Relaxed structures from a DFT study of SiGe (F-43m) with P on 6.25% of the Si sites (1.5×10²¹ cm⁻³); ordered alloy, periodic array of neutral dopants, at the undoped r2SCAN lattice

They can include metastable forms, forms that only their symmetry keeps from distorting, and reference structures, such as a clean host or a free molecule. Many lattices were held, and may come from another functional.

A doped cell (Ge16Si15P), relaxed in r2SCAN on the undoped crystal's lattice:
{"group": "I-43m", "cell": {"a": 11.094}, "sites": [["Ge", "8c", 0.1257, 0.1257, 0.8743], ["Ge", "24g", 0.1246, 0.3744, 0.6256], ["P", "2a", 0, 0, 0], ["Si", "6b", 0, 0, 0.5], ["Si", "24g", 0.0017, 0.2499, 0.2499]]}
